Relaxed structures: GaGe2Sb

Hydrostatic pressure was applied to GaGe2Sb. The atoms and the lattice relaxed at each pressure.

GaGe2Sb (I-42d), at 1.5 GPa, relaxed in r2SCAN:
{"group": "I-42d", "cell": {"a": 5.87, "c": 11.792}, "sites": [["Ga", "4a", 0, 0, 0], ["Ge", "8d", 0.2202, 0.75, 0.125], ["Sb", "4b", 0, 0, 0.5]]}

GaGe2Sb (I-42d), at 1.5 GPa, relaxed in PBEsol:
{"group": "I-42d", "cell": {"a": 5.855, "c": 11.774}, "sites": [["Ga", "4a", 0, 0, 0], ["Ge", "8d", 0.2198, 0.75, 0.125], ["Sb", "4b", 0, 0, 0.5]]}

GaGe2Sb (I-42d), at 1.5 GPa, relaxed in HSE06:
{"group": "I-42d", "cell": {"a": 5.88, "c": 11.811}, "sites": [["Ga", "4a", 0, 0, 0], ["Ge", "8d", 0.2222, 0.75, 0.125], ["Sb", "4b", 0, 0, 0.5]]}

GaGe2Sb (I-42d), at 3 GPa, relaxed in r2SCAN:
{"group": "I-42d", "cell": {"a": 5.827, "c": 11.703}, "sites": [["Ga", "4a", 0, 0, 0], ["Ge", "8d", 0.2199, 0.75, 0.125], ["Sb", "4b", 0, 0, 0.5]]}

GaGe2Sb (I-42d), at 3 GPa, relaxed in PBEsol:
{"group": "I-42d", "cell": {"a": 5.811, "c": 11.685}, "sites": [["Ga", "4a", 0, 0, 0], ["Ge", "8d", 0.2195, 0.75, 0.125], ["Sb", "4b", 0, 0, 0.5]]}

GaGe2Sb (I-42d), at 3 GPa, relaxed in HSE06:
{"group": "I-42d", "cell": {"a": 5.837, "c": 11.725}, "sites": [["Ga", "4a", 0, 0, 0], ["Ge", "8d", 0.2219, 0.75, 0.125], ["Sb", "4b", 0, 0, 0.5]]}

GaGe2Sb (I-42d), at 4.5 GPa, relaxed in r2SCAN:
{"group": "I-42d", "cell": {"a": 5.788, "c": 11.627}, "sites": [["Ga", "4a", 0, 0, 0], ["Ge", "8d", 0.2197, 0.75, 0.125], ["Sb", "4b", 0, 0, 0.5]]}

GaGe2Sb (I-42d), at 4.5 GPa, relaxed in PBEsol:
{"group": "I-42d", "cell": {"a": 5.771, "c": 11.603}, "sites": [["Ga", "4a", 0, 0, 0], ["Ge", "8d", 0.2193, 0.75, 0.125], ["Sb", "4b", 0, 0, 0.5]]}

GaGe2Sb (I-42d), at 4.5 GPa, relaxed in HSE06:
{"group": "I-42d", "cell": {"a": 5.798, "c": 11.647}, "sites": [["Ga", "4a", 0, 0, 0], ["Ge", "8d", 0.2217, 0.75, 0.125], ["Sb", "4b", 0, 0, 0.5]]}

GaGe2Sb (I-42d), at 6 GPa, relaxed in r2SCAN:
{"group": "I-42d", "cell": {"a": 5.752, "c": 11.561}, "sites": [["Ga", "4a", 0, 0, 0], ["Ge", "8d", 0.2195, 0.75, 0.125], ["Sb", "4b", 0, 0, 0.5]]}

GaGe2Sb (I-42d), at 6 GPa, relaxed in PBEsol:
{"group": "I-42d", "cell": {"a": 5.734, "c": 11.533}, "sites": [["Ga", "4a", 0, 0, 0], ["Ge", "8d", 0.219, 0.75, 0.125], ["Sb", "4b", 0, 0, 0.5]]}

GaGe2Sb (I-42d), at 6 GPa, relaxed in HSE06:
{"group": "I-42d", "cell": {"a": 5.763, "c": 11.575}, "sites": [["Ga", "4a", 0, 0, 0], ["Ge", "8d", 0.2214, 0.75, 0.125], ["Sb", "4b", 0, 0, 0.5]]}
